Mg4ZnS2Te3 (Imm2)

This crystal was modelled from Cd4ZnS2Se3 (Imm2; itself made from CdSe by substitution) by replacing Cd by Mg, then replacing Se by Te.

Our DFT code relaxed the cell in r2SCAN, with our DFT code's soft PAW datasets, plane waves to 500 eV, Gaussian smearing of 0.02 eV. That geometry also served for the hybrid HSE06 (our DFT code). A copy was also relaxed with PBEsol (our DFT code).

Computing times, on virtual CPUs of a shared AMD EPYC server
Method | k-points | One run
r2SCAN (our DFT code) | 6×6×6 | 2.5 min on 1 CPU
PBEsol (our DFT code) | 6×6×6 | 2 min on 1 CPU
r2SCAN+D4 (our DFT code) | 6×6×6 | 1.8 min on 1 CPU
HSE06 (our DFT code) | 3×3×3 | 83 s on 2 CPUs
DD-r2SCANH (VASP) | 3×3×3 | not given
One run is the wall time to compute the 10-atom cell from scratch, at fixed geometry with those k-points, plus any analysis of its bands, orbitals and charges, which differs between methods. One run of DD-r2SCANH (VASP) leaves out the run for its permittivity.

Spin-orbit coupling is left out of the properties listed below, though the crystal holds Te. The formation energy's elemental references include the S8 molecule.

The crystal is orthorhombic (Imm2). Its primitive cell in JSON:
{"lattice_angstrom": [[0.0, -4.3045, 0.0], [0.0, 0.0, 6.0375], [-10.7552, 2.1522, 3.0187]], "species": ["S", "S", "Zn", "Te", "Te", "Te", "Mg", "Mg", "Mg", "Mg"], "fractional": [[0.0911, 0.6578, 0.1821], [0.9089, 0.8399, 0.8179], [0.0, 0.9729, 0.0], [0.3008, 0.459, 0.6016], [0.6992, 0.0606, 0.3984], [0.5, 0.2279, 0.0], [0.8141, 0.1652, 0.6283], [0.1859, 0.7934, 0.3717], [0.5966, 0.44, 0.1933], [0.4034, 0.6333, 0.8067]]}

Band gap (eV): r2SCAN gives 2.34, HSE06 gives 2.63, PBEsol gives 1.68
Formation energy (eV/atom): r2SCAN gives −1.141, PBEsol gives −0.925
Volume per atom (Å³): r2SCAN gives 27.95, PBEsol gives 27.56
Mean static permittivity: r2SCAN gives 7.8, PBEsol gives 8.5

In r2SCAN the gap is direct; the valence edge is mainly Te p. The hybrid DD-r2SCANH in the program VASP disagrees on the band gap, giving 3.34 eV.

At 0 K, r2SCAN finds no imaginary vibration at the zone centre.